Relaxed structures: Ga3AlAs4

Films of Ga3AlAs4 with (11-20) faces were cut to different thicknesses. Each has the bulk's composition, and bare surfaces. The in-plane lattice was held at the bulk's, and all atoms relaxed.

The (11-20) surface of Ga3AlAs4 (P3m1), 4.0 Å film, relaxed in r2SCAN (VASP):
16
Lattice="13.1736 0 0 0 6.9231 0 0 0 15.0055" pbc="T T F"
As 0.947 3.539 6.296
As 7.539 3.514 6.3
As 4.243 5.688 6.292
As 10.828 5.708 6.289
Ga 3.173 3.727 7.194
Al 9.762 3.76 7.202
Ga 6.47 5.482 7.183
Ga 13.052 5.506 7.184
Ga 3.173 0.266 7.812
Al 9.762 0.298 7.804
Ga 6.47 2.021 7.822
Ga 13.052 2.044 7.821
As 0.947 0.077 8.709
As 7.539 0.053 8.706
As 4.243 2.226 8.714
As 10.828 2.246 8.717

The (11-20) surface of Ga3AlAs4 (P3m1), 6.0 Å film, relaxed in r2SCAN (VASP):
24
Lattice="13.1736 0 0 0 6.9231 0 0 0 17.0109" pbc="T T F"
As 0.86 3.323 6.298
As 7.443 3.312 6.293
As 4.155 5.916 6.296
As 10.738 5.908 6.302
Ga 3.147 3.809 6.883
Al 9.728 3.808 6.889
Ga 6.439 5.418 6.879
Ga 13.017 5.426 6.886
As 0.926 0.021 8.505
As 7.52 0.011 8.505
As 4.224 2.293 8.505
As 10.8 2.293 8.505
Ga 0.142 2.413 8.505
Ga 6.734 2.399 8.505
Ga 3.441 6.828 8.505
Al 10.03 6.828 8.505
Ga 3.147 3.809 10.128
Al 9.728 3.808 10.122
Ga 6.439 5.418 10.131
Ga 13.017 5.426 10.125
As 0.86 3.323 10.713
As 7.443 3.312 10.718
As 4.155 5.916 10.715
As 10.738 5.908 10.709

The (11-20) surface of Ga3AlAs4 (P3m1), 8.0 Å film, relaxed in r2SCAN (VASP):
32
Lattice="13.1736 0 0 0 6.9231 0 0 0 19.0164" pbc="T T F"
As 0.851 3.359 6.302
As 7.433 3.35 6.296
As 4.146 5.875 6.299
As 10.73 5.868 6.291
Ga 3.111 3.818 6.982
Al 9.688 3.827 6.995
Ga 6.405 5.41 6.979
Ga 12.984 5.415 6.979
Ga 0.088 2.356 8.414
Ga 6.679 2.35 8.413
Ga 3.386 6.879 8.411
Al 9.985 6.876 8.399
As 0.9 0.016 8.525
As 7.498 0.011 8.523
As 4.196 2.295 8.529
As 10.776 2.295 8.531
As 0.9 3.478 10.492
As 7.498 3.473 10.493
As 4.196 5.756 10.487
As 10.776 5.757 10.486
Ga 3.386 3.418 10.605
Al 9.985 3.414 10.617
Ga 0.088 5.818 10.602
Ga 6.679 5.812 10.603
Ga 3.111 0.356 12.034
Al 9.688 0.366 12.021
Ga 6.405 1.948 12.038
Ga 12.984 1.954 12.038
As 4.146 2.413 12.718
As 10.73 2.407 12.726
As 0.851 6.82 12.714
As 7.433 6.812 12.72

The (11-20) surface of Ga3AlAs4 (P3m1), 10.0 Å film, relaxed in r2SCAN (VASP):
40
Lattice="13.1736 0 0 0 6.9231 0 0 0 21.0219" pbc="T T F"
As 7.411 3.341 6.312
As 0.832 3.351 6.318
As 4.126 5.884 6.318
As 10.709 5.881 6.312
Ga 3.094 3.821 6.975
Al 9.669 3.831 6.979
Ga 6.385 5.404 6.974
Ga 12.963 5.411 6.973
Ga 0.078 2.36 8.442
Ga 6.665 2.353 8.443
Ga 3.372 6.874 8.443
Al 9.971 6.876 8.435
As 0.891 0.026 8.499
As 7.489 0.022 8.498
As 4.187 2.282 8.501
As 10.77 2.286 8.491
As 7.478 3.448 10.511
Al 9.959 3.445 10.511
As 0.881 3.452 10.511
Ga 3.358 3.452 10.511
Ga 0.062 5.782 10.511
As 4.176 5.781 10.511
Ga 6.654 5.778 10.511
As 10.757 5.782 10.511
As 0.891 0.026 12.523
As 7.489 0.022 12.524
As 4.187 2.282 12.521
As 10.77 2.286 12.531
Ga 0.078 2.36 12.58
Ga 6.665 2.353 12.579
Ga 3.372 6.874 12.579
Al 9.971 6.876 12.587
Ga 3.094 3.821 14.047
Al 9.669 3.831 14.043
Ga 6.385 5.404 14.048
Ga 12.963 5.411 14.049
As 7.411 3.341 14.71
As 0.832 3.351 14.704
As 4.126 5.884 14.704
As 10.709 5.881 14.71
